Relaxed structures: NaH

One point defect at a time was put into NaH: H vacancy; Na vacancy; Li interstitial. The perfect cell has 32 atoms. Its lattice was held, and the atoms relaxed.

A neutral H vacancy in NaH (Fm-3m), 32-atom cell, spin-polarized, relaxed in PBEsol (VASP):
{"group": "Im-3m", "cell": {"a": 9.584}, "sites": [["H", "6b", 0, 0, 0.5], ["H", "24h", 0, 0.2509, 0.2509], ["Na", "8c", 0.25, 0.25, 0.25], ["Na", "12d", 0, 0.25, 0.5], ["Na", "12e", 0, 0, 0.2558]]}

A neutral Na vacancy in NaH (Fm-3m), 32-atom cell, spin-polarized, relaxed in PBEsol (VASP):
{"group": "Im-3m", "cell": {"a": 9.584}, "sites": [["H", "8c", 0.25, 0.25, 0.25], ["H", "12d", 0, 0.25, 0.5], ["H", "12e", 0, 0, 0.2673], ["Na", "6b", 0, 0, 0.5], ["Na", "24h", 0, 0.246, 0.246]]}

A neutral Li interstitial in NaH (Fm-3m), 32-atom cell, relaxed in PBEsol (VASP):
{"group": "I-43m", "cell": {"a": 9.584}, "sites": [["H", "8c", 0.111, 0.111, 0.111], ["H", "24g", 0.1188, 0.3716, 0.3716], ["Li", "2a", 0, 0, 0], ["Na", "8c", 0.1489, 0.1489, 0.8511], ["Na", "24g", 0.1195, 0.1195, 0.3739]]}

A neutral Li interstitial in NaH (Fm-3m), 32-atom cell, relaxed in r2SCAN (GPAW):
{"group": "I-43m", "cell": {"a": 9.578}, "sites": [["H", "8c", 0.1114, 0.1114, 0.1114], ["H", "24g", 0.1191, 0.3718, 0.3718], ["Li", "2a", 0, 0, 0], ["Na", "8c", 0.1483, 0.1483, 0.8517], ["Na", "24g", 0.1197, 0.1197, 0.3742]]}
